Relaxed structures: HfZr3CN3

In HfZr3CN3, one Hf atom in 4 was replaced by Ti, Pb or Bi. All runs used one cell of 32 atoms, in which the atoms and the lattice relaxed.

Ti substituting for Hf in HfZr3CN3 (Amm2), 1 in 4, relaxed in PBEsol:
{"group": "Imm2", "cell": {"a": 6.443, "b": 12.879, "c": 9.118}, "sites": [["C", "2a", 0, 0, 0.5056], ["C", "2b", 0, 0.5, 0.5012], ["C", "4d", 0, 0.2503, 0.5016], ["Hf", "2b", 0, 0.5, 0.7479], ["Hf", "4d", 0, 0.2485, 0.7486], ["N", "2a", 0, 0, 0.9966], ["N", "2b", 0, 0.5, 0.9981], ["N", "4d", 0, 0.2498, 0.9971], ["N", "8e", 0.2429, 0.1236, 0.7503], ["N", "8e", 0.2456, 0.3748, 0.7506], ["Ti", "2a", 0, 0, 0.742], ["Zr", "2a", 0, 0, 0.2548], ["Zr", "2b", 0, 0.5, 0.252], ["Zr", "4d", 0, 0.2496, 0.2513], ["Zr", "8e", 0.2478, 0.1247, 0.5021], ["Zr", "8e", 0.25, 0.1241, 0.9982]]}

Pb substituting for Hf in HfZr3CN3 (Amm2), 1 in 4, relaxed in PBEsol:
{"group": "Imm2", "cell": {"a": 6.522, "b": 13.037, "c": 9.225}, "sites": [["C", "2a", 0, 0, 0.5001], ["C", "2b", 0, 0.5, 0.5063], ["C", "4d", 0, 0.2499, 0.4985], ["Hf", "2a", 0, 0, 0.2519], ["Hf", "4d", 0, 0.2481, 0.2528], ["N", "2a", 0, 0, 0.0019], ["N", "2b", 0, 0.5, 0.9778], ["N", "4d", 0, 0.251, 0.0032], ["N", "8e", 0.2353, 0.1356, 0.7522], ["N", "8e", 0.2424, 0.1236, 0.2498], ["Pb", "2b", 0, 0.5, 0.2504], ["Zr", "2a", 0, 0, 0.7495], ["Zr", "2b", 0, 0.5, 0.7468], ["Zr", "4d", 0, 0.2573, 0.7477], ["Zr", "8e", 0.2465, 0.1254, 0.5009], ["Zr", "8e", 0.2491, 0.1264, 0.9998]]}

Bi substituting for Hf in HfZr3CN3 (Amm2), 1 in 4, relaxed in PBEsol:
{"group": "Imm2", "cell": {"a": 6.516, "b": 13.023, "c": 9.219}, "sites": [["Bi", "2b", 0, 0.5, 0.2554], ["C", "2a", 0, 0, 0.4993], ["C", "2b", 0, 0.5, 0.5053], ["C", "4d", 0, 0.25, 0.4985], ["Hf", "2a", 0, 0, 0.2516], ["Hf", "4d", 0, 0.2476, 0.253], ["N", "2a", 0, 0, 0.0022], ["N", "2b", 0, 0.5, 0.9851], ["N", "4d", 0, 0.2504, 0.0026], ["N", "8e", 0.2408, 0.1324, 0.7507], ["N", "8e", 0.2434, 0.1239, 0.2495], ["Zr", "2a", 0, 0, 0.7486], ["Zr", "2b", 0, 0.5, 0.7481], ["Zr", "4d", 0, 0.2554, 0.7472], ["Zr", "8e", 0.2464, 0.1257, 0.4988], ["Zr", "8e", 0.249, 0.1267, 0.0015]]}
